Relaxed structures: CaPd4O8

Biaxial strain was applied to CaPd4O8 in the (0001) plane. Positive strain is tensile. The atoms and the rest of the lattice relaxed, so that the only stress is the imposed one.

CaPd4O8 (R-3m), relaxed in BEEF-vdW (VASP):
{"group": "R-3m", "cell": {"a": 6.296, "c": 16.683}, "sites": [["Ca", "3a", 0, 0, 0], ["O", "6c", 0, 0, 0.2277], ["O", "18h", 0.0215, 0.5107, 0.7701], ["Pd", "3b", 0, 0, 0.5], ["Pd", "9d", 0, 0.5, 0.5]]}

CaPd4O8 (R-3m), relaxed in LDA (SIESTA):
{"group": "R-3m", "cell": {"a": 6.13, "c": 16.062}, "sites": [["Ca", "3a", 0, 0, 0], ["O", "6c", 0, 0, 0.228], ["O", "18h", 0.0181, 0.509, 0.77], ["Pd", "3b", 0, 0, 0.5], ["Pd", "9d", 0, 0.5, 0.5]]}

CaPd4O8 (R-3m), -3% biaxial strain in the (0001) plane, relaxed in r2SCAN (VASP):
{"group": "R-3m", "cell": {"a": 6.004, "c": 17.17}, "sites": [["Ca", "3a", 0, 0, 0], ["O", "6c", 0, 0, 0.2279], ["O", "18h", 0.0209, 0.5105, 0.7693], ["Pd", "3b", 0, 0, 0.5], ["Pd", "9d", 0, 0.5, 0.5]]}

CaPd4O8 (R-3m), -3% biaxial strain in the (0001) plane, relaxed in PBEsol (VASP):
{"group": "R-3m", "cell": {"a": 5.989, "c": 17.007}, "sites": [["Ca", "3a", 0, 0, 0], ["O", "6c", 0, 0, 0.2279], ["O", "18h", 0.02, 0.51, 0.7692], ["Pd", "3b", 0, 0, 0.5], ["Pd", "9d", 0, 0.5, 0.5]]}

CaPd4O8 (R-3m), -3% biaxial strain in the (0001) plane, relaxed in BEEF-vdW (VASP):
{"group": "R-3m", "cell": {"a": 6.108, "c": 17.213}, "sites": [["Ca", "3a", 0, 0, 0], ["O", "6c", 0, 0, 0.2286], ["O", "18h", 0.0207, 0.5104, 0.7687], ["Pd", "3b", 0, 0, 0.5], ["Pd", "9d", 0, 0.5, 0.5]]}

CaPd4O8 (R-3m), -3% biaxial strain in the (0001) plane, relaxed in LDA (SIESTA):
{"group": "R-3m", "cell": {"a": 5.947, "c": 16.683}, "sites": [["Ca", "3a", 0, 0, 0], ["O", "6c", 0, 0, 0.229], ["O", "18h", 0.0181, 0.509, 0.7685], ["Pd", "3b", 0, 0, 0.5], ["Pd", "9d", 0, 0.5, 0.5]]}

CaPd4O8 (R-3m), -1.5% biaxial strain in the (0001) plane, relaxed in r2SCAN (VASP):
{"group": "R-3m", "cell": {"a": 6.096, "c": 16.906}, "sites": [["Ca", "3a", 0, 0, 0], ["O", "6c", 0, 0, 0.2273], ["O", "18h", 0.0215, 0.5108, 0.77], ["Pd", "3b", 0, 0, 0.5], ["Pd", "9d", 0, 0.5, 0.5]]}

CaPd4O8 (R-3m), -1.5% biaxial strain in the (0001) plane, relaxed in PBEsol (VASP):
{"group": "R-3m", "cell": {"a": 6.082, "c": 16.733}, "sites": [["Ca", "3a", 0, 0, 0], ["O", "6c", 0, 0, 0.2272], ["O", "18h", 0.0204, 0.5102, 0.7701], ["Pd", "3b", 0, 0, 0.5], ["Pd", "9d", 0, 0.5, 0.5]]}

CaPd4O8 (R-3m), -1.5% biaxial strain in the (0001) plane, relaxed in BEEF-vdW (VASP):
{"group": "R-3m", "cell": {"a": 6.202, "c": 16.963}, "sites": [["Ca", "3a", 0, 0, 0], ["O", "6c", 0, 0, 0.2281], ["O", "18h", 0.0214, 0.5107, 0.7695], ["Pd", "3b", 0, 0, 0.5], ["Pd", "9d", 0, 0.5, 0.5]]}

CaPd4O8 (R-3m), -1.5% biaxial strain in the (0001) plane, relaxed in LDA (SIESTA):
{"group": "R-3m", "cell": {"a": 6.039, "c": 16.409}, "sites": [["Ca", "3a", 0, 0, 0], ["O", "6c", 0, 0, 0.2284], ["O", "18h", 0.0187, 0.5093, 0.7693], ["Pd", "3b", 0, 0, 0.5], ["Pd", "9d", 0, 0.5, 0.5]]}

CaPd4O8 (R-3m), +1.5% biaxial strain in the (0001) plane, relaxed in r2SCAN (VASP):
{"group": "R-3m", "cell": {"a": 6.282, "c": 16.323}, "sites": [["Ca", "3a", 0, 0, 0], ["O", "6c", 0, 0, 0.2263], ["O", "18h", 0.021, 0.5105, 0.7713], ["Pd", "3b", 0, 0, 0.5], ["Pd", "9d", 0, 0.5, 0.5]]}

CaPd4O8 (R-3m), +1.5% biaxial strain in the (0001) plane, relaxed in PBEsol (VASP):
{"group": "R-3m", "cell": {"a": 6.267, "c": 16.109}, "sites": [["Ca", "3a", 0, 0, 0], ["O", "6c", 0, 0, 0.2262], ["O", "18h", 0.0192, 0.5096, 0.7714], ["Pd", "3b", 0, 0, 0.5], ["Pd", "9d", 0, 0.5, 0.5]]}

CaPd4O8 (R-3m), +1.5% biaxial strain in the (0001) plane, relaxed in BEEF-vdW (VASP):
{"group": "R-3m", "cell": {"a": 6.391, "c": 16.402}, "sites": [["Ca", "3a", 0, 0, 0], ["O", "6c", 0, 0, 0.2272], ["O", "18h", 0.0212, 0.5106, 0.7706], ["Pd", "3b", 0, 0, 0.5], ["Pd", "9d", 0, 0.5, 0.5]]}

CaPd4O8 (R-3m), +1.5% biaxial strain in the (0001) plane, relaxed in LDA (SIESTA):
{"group": "R-3m", "cell": {"a": 6.223, "c": 15.708}, "sites": [["Ca", "3a", 0, 0, 0], ["O", "6c", 0, 0, 0.2275], ["O", "18h", 0.0169, 0.5085, 0.7705], ["Pd", "3b", 0, 0, 0.5], ["Pd", "9d", 0, 0.5, 0.5]]}

CaPd4O8 (R-3m), +3% biaxial strain in the (0001) plane, relaxed in r2SCAN (VASP):
{"group": "R-3m", "cell": {"a": 6.375, "c": 15.996}, "sites": [["Ca", "3a", 0, 0, 0], ["O", "6c", 0, 0, 0.226], ["O", "18h", 0.02, 0.51, 0.7718], ["Pd", "3b", 0, 0, 0.5], ["Pd", "9d", 0, 0.5, 0.5]]}

CaPd4O8 (R-3m), +3% biaxial strain in the (0001) plane, relaxed in PBEsol (VASP):
{"group": "R-3m", "cell": {"a": 6.359, "c": 15.765}, "sites": [["Ca", "3a", 0, 0, 0], ["O", "6c", 0, 0, 0.2258], ["O", "18h", 0.0177, 0.5089, 0.772], ["Pd", "3b", 0, 0, 0.5], ["Pd", "9d", 0, 0.5, 0.5]]}

CaPd4O8 (R-3m), +3% biaxial strain in the (0001) plane, relaxed in BEEF-vdW (VASP):
{"group": "R-3m", "cell": {"a": 6.485, "c": 16.119}, "sites": [["Ca", "3a", 0, 0, 0], ["O", "6c", 0, 0, 0.2269], ["O", "18h", 0.0208, 0.5104, 0.7712], ["Pd", "3b", 0, 0, 0.5], ["Pd", "9d", 0, 0.5, 0.5]]}

CaPd4O8 (R-3m), +3% biaxial strain in the (0001) plane, relaxed in LDA (SIESTA):
{"group": "R-3m", "cell": {"a": 6.314, "c": 15.338}, "sites": [["Ca", "3a", 0, 0, 0], ["O", "6c", 0, 0, 0.2271], ["O", "18h", 0.0153, 0.5076, 0.7711], ["Pd", "3b", 0, 0, 0.5], ["Pd", "9d", 0, 0.5, 0.5]]}

CaPd4O8 (R-3m), +3% biaxial strain in the (0001) plane, other dimensions held, relaxed in r2SCAN (VASP):
{"group": "R-3m", "cell": {"a": 6.375, "c": 16.615}, "sites": [["Ca", "3a", 0, 0, 0], ["O", "6c", 0, 0, 0.2239], ["O", "18h", 0.0237, 0.5118, 0.7731], ["Pd", "3b", 0, 0, 0.5], ["Pd", "9d", 0, 0.5, 0.5]]}

CaPd4O8 (R-3m), +3% biaxial strain in the (0001) plane, other dimensions held, relaxed in PBEsol (VASP):
{"group": "R-3m", "cell": {"a": 6.359, "c": 16.434}, "sites": [["Ca", "3a", 0, 0, 0], ["O", "6c", 0, 0, 0.2235], ["O", "18h", 0.0219, 0.5109, 0.7734], ["Pd", "3b", 0, 0, 0.5], ["Pd", "9d", 0, 0.5, 0.5]]}

CaPd4O8 (R-3m), +3% biaxial strain in the (0001) plane, other dimensions held, relaxed in BEEF-vdW (VASP):
{"group": "R-3m", "cell": {"a": 6.485, "c": 16.68}, "sites": [["Ca", "3a", 0, 0, 0], ["O", "6c", 0, 0, 0.2249], ["O", "18h", 0.0239, 0.5119, 0.7723], ["Pd", "3b", 0, 0, 0.5], ["Pd", "9d", 0, 0.5, 0.5]]}

CaPd4O8 (R-3m), +3% biaxial strain in the (0001) plane, other dimensions held, relaxed in LDA (SIESTA):
{"group": "R-3m", "cell": {"a": 6.314, "c": 16.061}, "sites": [["Ca", "3a", 0, 0, 0], ["O", "6c", 0, 0, 0.2246], ["O", "18h", 0.0203, 0.5102, 0.7727], ["Pd", "3b", 0, 0, 0.5], ["Pd", "9d", 0, 0.5, 0.5]]}
